Relaxed structures: CaZn2As2

Biaxial strain was applied to CaZn2As2 in the (0001) plane. Positive strain is tensile. The atoms and the rest of the lattice relaxed, so that the only stress is the imposed one.

CaZn2As2 (P-3m1), relaxed in PBEsol (VASP):
{"group": "P-3m1", "cell": {"a": 4.125, "c": 6.914}, "sites": [["As", "2d", "1/3", "2/3", 0.2572], ["Ca", "1a", 0, 0, 0], ["Zn", "2d", "1/3", "2/3", 0.6308]]}

CaZn2As2 (P-3m1), -1% biaxial strain in the (0001) plane, relaxed in PBEsol (VASP):
{"group": "P-3m1", "cell": {"a": 4.083, "c": 6.954}, "sites": [["As", "2d", "1/3", "2/3", 0.2572], ["Ca", "1a", 0, 0, 0], ["Zn", "2d", "1/3", "2/3", 0.6294]]}

CaZn2As2 (P-3m1), -2% biaxial strain in the (0001) plane, relaxed in PBEsol (VASP):
{"group": "P-3m1", "cell": {"a": 4.042, "c": 6.994}, "sites": [["As", "2d", "1/3", "2/3", 0.2572], ["Ca", "1a", 0, 0, 0], ["Zn", "2d", "1/3", "2/3", 0.6278]]}

CaZn2As2 (P-3m1), -3% biaxial strain in the (0001) plane, relaxed in PBEsol (VASP):
{"group": "P-3m1", "cell": {"a": 4.001, "c": 7.036}, "sites": [["As", "2d", "1/3", "2/3", 0.2571], ["Ca", "1a", 0, 0, 0], ["Zn", "2d", "1/3", "2/3", 0.6258]]}

CaZn2As2 (P-3m1), -3% biaxial strain in the (0001) plane, other dimensions held, relaxed in PBEsol (VASP):
{"group": "P-3m1", "cell": {"a": 4.001, "c": 6.914}, "sites": [["As", "2d", "1/3", "2/3", 0.2554], ["Ca", "1a", 0, 0, 0], ["Zn", "2d", "1/3", "2/3", 0.6271]]}
